Crystal record: Au5Li (P-62m)

This crystal was derived from Au5Ag (P-62m) by replacing Ag by Li.

How was it computed?
We optimised the atoms and lattice with plane-wave PBEsol in VASP, keeping the symmetry. We then ran the hybrid HSEsol (VASP) on the result. For comparison we relaxed it with the machine-learned potential PET-OMat-S and r2SCAN (GPAW).

Computing times, on virtual CPUs of a shared Intel Xeon server
Method | k-points | One run
PBEsol (VASP) | 9×9×8 | not given
r2SCAN (GPAW) | 9×9×8 | 2 min on 6 CPUs
TM (VASP) | 9×9×8 | not given
HSEsol (VASP) | 8×8×6 | not given
PET-OMat-S | n/a | under 1 s on 1 CPU
One run is the wall time to compute the 6-atom cell from scratch, at fixed geometry with those k-points, plus any analysis of its bands, orbitals and charges, which differs between methods. HSEsol (VASP) takes its exact exchange from every second k-point along each axis.

HSEsol tends to make a metal's bands too wide and its moments too large, so a GGA is often nearer to measurement. HSEsol is HSE06's screened hybrid on PBEsol in place of PBE. The density of states is a broadened average over interpolated bands, and can be 20% or more from the value at the Fermi level itself.

Where are the atoms?
data_Au5Li
_symmetry_space_group_name_H-M 'P-62m'
_symmetry_Int_Tables_number 189
_cell_length_a 4.919
_cell_length_b 4.919
_cell_length_c 4.705
_cell_angle_alpha 90
_cell_angle_beta 90
_cell_angle_gamma 120
loop_
_atom_site_label
_atom_site_fract_x
_atom_site_fract_y
_atom_site_fract_z
Li1 0 0 0
Au1 0.3333 0.6667 0
Au2 0 0.6692 0.5

What is known of its stability?
At 0 K, PBEsol finds no imaginary vibration at the zone centre.

What does the calculation predict?
Property | PBEsol | HSEsol | PET-OMat-S | r2SCAN
Formation energy (eV/atom) | −0.213 | n/a | −0.244 | −0.220
Volume per atom (Å³) | 16.43 | n/a | 17.36 | 17.25
Bulk modulus (GPa) | 139 | n/a | 108 | n/a
Density of states at E_F (states/eV per atom) | 0.28 | 0.20 | n/a | 0.26
Shear modulus (GPa) | 28 | n/a | 20 | n/a
Debye temperature from elasticity (K) | 173 | n/a | 148 | n/a
Highest phonon at Γ (cm⁻¹) | 304 | n/a | 272 | n/a

It has no band gap in PBEsol, and the states at the Fermi level are mainly Au d and Au p. It has none in HSEsol either.